Relaxed structures: HfPtSe4

In HfPtSe4, every Se atom was replaced by S or Te. Each began in the structure of HfPtSe4, and the atoms and the lattice relaxed within its symmetry.

HfPtSe4 (P2/m), unstable to distortion according to a learned potential, relaxed in rev-vdW-DF2 (VASP):
{"group": "P2/m", "cell": {"a": 6.022, "b": 3.755, "c": 6.149, "beta": 91.94}, "sites": [["Hf", "1f", 0, 0.5, 0.5], ["Pt", "1a", 0, 0, 0], ["Se", "2m", 0.2659, 0, 0.678], ["Se", "2n", 0.2488, 0.5, 0.1504]]}

HfPtSe4 (P2/m), unstable to distortion according to a learned potential, relaxed in LDA (SIESTA):
{"group": "P2/m", "cell": {"a": 5.821, "b": 3.714, "c": 6.042, "beta": 92.34}, "sites": [["Hf", "1f", 0, 0.5, 0.5], ["Pt", "1a", 0, 0, 0], ["Se", "2m", 0.2749, 0, 0.6766], ["Se", "2n", 0.2589, 0.5, 0.1532]]}

HfPtS4 (P2/m), unstable to distortion according to a learned potential, relaxed in rev-vdW-DF2 (VASP):
{"group": "P2/m", "cell": {"a": 5.74, "b": 3.603, "c": 5.895, "beta": 92.14}, "sites": [["Hf", "1f", 0, 0.5, 0.5], ["Pt", "1a", 0, 0, 0], ["S", "2m", 0.2596, 0, 0.6797], ["S", "2n", 0.2434, 0.5, 0.1498]]}

HfPtS4 (P2/m), unstable to distortion according to a learned potential, relaxed in LDA (SIESTA):
{"group": "P2/m", "cell": {"a": 5.526, "b": 3.555, "c": 5.778, "beta": 92.64}, "sites": [["Hf", "1f", 0, 0.5, 0.5], ["Pt", "1a", 0, 0, 0], ["S", "2m", 0.2698, 0, 0.6801], ["S", "2n", 0.2536, 0.5, 0.1517]]}

HfPtTe4 (P2/m), unstable to distortion according to a learned potential, relaxed in rev-vdW-DF2 (VASP):
{"group": "P2/m", "cell": {"a": 6.309, "b": 4.019, "c": 6.706, "beta": 91.53}, "sites": [["Hf", "1f", 0, 0.5, 0.5], ["Pt", "1a", 0, 0, 0], ["Te", "2m", 0.2746, 0, 0.6778], ["Te", "2n", 0.249, 0.5, 0.1503]]}

HfPtTe4 (P2/m), unstable to distortion according to a learned potential, relaxed in LDA (SIESTA):
{"group": "P2/m", "cell": {"a": 6.184, "b": 3.967, "c": 6.534, "beta": 92.1}, "sites": [["Hf", "1f", 0, 0.5, 0.5], ["Pt", "1a", 0, 0, 0], ["Te", "2m", 0.2815, 0, 0.6753], ["Te", "2n", 0.2567, 0.5, 0.1532]]}

HfPtS4 (P2/m), held on the lattice of HfPtSe4, relaxed in rev-vdW-DF2 (VASP):
{"group": "P2/m", "cell": {"a": 6.02, "b": 3.757, "c": 6.145, "beta": 92.04}, "sites": [["Hf", "1f", 0, 0.5, 0.5], ["Pt", "1a", 0, 0, 0], ["S", "2m", 0.2352, 0, 0.6816], ["S", "2n", 0.2202, 0.5, 0.1485]]}

HfPtS4 (P2/m), held on the lattice of HfPtSe4, relaxed in LDA (SIESTA):
{"group": "P2/m", "cell": {"a": 5.818, "b": 3.717, "c": 6.035, "beta": 92.51}, "sites": [["Hf", "1f", 0, 0.5, 0.5], ["Pt", "1a", 0, 0, 0], ["S", "2m", 0.2425, 0, 0.6823], ["S", "2n", 0.228, 0.5, 0.1496]]}
